Relaxed structures: Sn4CSi3

Biaxial strain was applied to Sn4CSi3 in the (001) plane. Positive strain is tensile. Indices refer to the conventional cell of the ordered crystal (Amm2). The atoms and the rest of the lattice relaxed, so that the only stress is the imposed one.

Sn4CSi3 (Amm2), -1% biaxial strain in the (001) plane, relaxed in r2SCAN (VASP):
{"group": "Amm2", "cell": {"a": 4.03, "b": 8.146, "c": 11.705}, "sites": [["C", "2a", 0, 0, 0.2471], ["Si", "2b", 0.5, 0, 0.889], ["Si", "4e", 0.5, 0.2383, 0.9944], ["Sn", "2a", 0, 0, 0.76], ["Sn", "2b", 0.5, 0, 0.3539], ["Sn", "4d", 0, 0.2186, 0.1306]]}

Sn4CSi3 (Amm2), -1% biaxial strain in the (001) plane, relaxed in PBEsol (VASP):
{"group": "Amm2", "cell": {"a": 4.007, "b": 8.122, "c": 11.678}, "sites": [["C", "2a", 0, 0, 0.2471], ["Si", "2b", 0.5, 0, 0.8901], ["Si", "4e", 0.5, 0.2404, 0.9941], ["Sn", "2a", 0, 0, 0.7599], ["Sn", "2b", 0.5, 0, 0.3522], ["Sn", "4d", 0, 0.2181, 0.1311]]}

Sn4CSi3 (Amm2), -0.5% biaxial strain in the (001) plane, relaxed in r2SCAN (VASP):
{"group": "Amm2", "cell": {"a": 4.05, "b": 8.187, "c": 11.653}, "sites": [["C", "2a", 0, 0, 0.2474], ["Si", "2b", 0.5, 0, 0.8884], ["Si", "4e", 0.5, 0.2375, 0.9944], ["Sn", "2a", 0, 0, 0.7595], ["Sn", "2b", 0.5, 0, 0.3544], ["Sn", "4d", 0, 0.2181, 0.1307]]}

Sn4CSi3 (Amm2), -0.5% biaxial strain in the (001) plane, relaxed in PBEsol (VASP):
{"group": "Amm2", "cell": {"a": 4.027, "b": 8.163, "c": 11.623}, "sites": [["C", "2a", 0, 0, 0.2476], ["Si", "2b", 0.5, 0, 0.8894], ["Si", "4e", 0.5, 0.2395, 0.9942], ["Sn", "2a", 0, 0, 0.7593], ["Sn", "2b", 0.5, 0, 0.3529], ["Sn", "4d", 0, 0.2175, 0.1312]]}

Sn4CSi3 (Amm2), +0.5% biaxial strain in the (001) plane, relaxed in r2SCAN (VASP):
{"group": "Amm2", "cell": {"a": 4.091, "b": 8.27, "c": 11.549}, "sites": [["C", "2a", 0, 0, 0.2481], ["Si", "2b", 0.5, 0, 0.8872], ["Si", "4e", 0.5, 0.236, 0.9945], ["Sn", "2a", 0, 0, 0.7585], ["Sn", "2b", 0.5, 0, 0.3555], ["Sn", "4d", 0, 0.2171, 0.1308]]}

Sn4CSi3 (Amm2), +0.5% biaxial strain in the (001) plane, relaxed in PBEsol (VASP):
{"group": "Amm2", "cell": {"a": 4.067, "b": 8.245, "c": 11.509}, "sites": [["C", "2a", 0, 0, 0.2484], ["Si", "2b", 0.5, 0, 0.8882], ["Si", "4e", 0.5, 0.2379, 0.9943], ["Sn", "2a", 0, 0, 0.7582], ["Sn", "2b", 0.5, 0, 0.3538], ["Sn", "4d", 0, 0.2165, 0.1314]]}

Sn4CSi3 (Amm2), +1% biaxial strain in the (001) plane, relaxed in r2SCAN (VASP):
{"group": "Amm2", "cell": {"a": 4.111, "b": 8.311, "c": 11.496}, "sites": [["C", "2a", 0, 0, 0.2484], ["Si", "2b", 0.5, 0, 0.8867], ["Si", "4e", 0.5, 0.2353, 0.9946], ["Sn", "2a", 0, 0, 0.758], ["Sn", "2b", 0.5, 0, 0.3559], ["Sn", "4d", 0, 0.2167, 0.1309]]}

Sn4CSi3 (Amm2), +1% biaxial strain in the (001) plane, relaxed in PBEsol (VASP):
{"group": "Amm2", "cell": {"a": 4.088, "b": 8.286, "c": 11.45}, "sites": [["C", "2a", 0, 0, 0.2488], ["Si", "2b", 0.5, 0, 0.8877], ["Si", "4e", 0.5, 0.2373, 0.9944], ["Sn", "2a", 0, 0, 0.7577], ["Sn", "2b", 0.5, 0, 0.3543], ["Sn", "4d", 0, 0.216, 0.1314]]}

Sn4CSi3 (Amm2), +1% biaxial strain in the (001) plane, other dimensions held, relaxed in r2SCAN (VASP):
{"group": "Amm2", "cell": {"a": 4.111, "b": 8.311, "c": 11.601}, "sites": [["C", "2a", 0, 0, 0.2478], ["Si", "2b", 0.5, 0, 0.8872], ["Si", "4e", 0.5, 0.2355, 0.9946], ["Sn", "2a", 0, 0, 0.7586], ["Sn", "2b", 0.5, 0, 0.3554], ["Sn", "4d", 0, 0.217, 0.1309]]}

Sn4CSi3 (Amm2), +1% biaxial strain in the (001) plane, other dimensions held, relaxed in PBEsol (VASP):
{"group": "Amm2", "cell": {"a": 4.088, "b": 8.286, "c": 11.566}, "sites": [["C", "2a", 0, 0, 0.248], ["Si", "2b", 0.5, 0, 0.8882], ["Si", "4e", 0.5, 0.2374, 0.9944], ["Sn", "2a", 0, 0, 0.7584], ["Sn", "2b", 0.5, 0, 0.3538], ["Sn", "4d", 0, 0.2164, 0.1314]]}
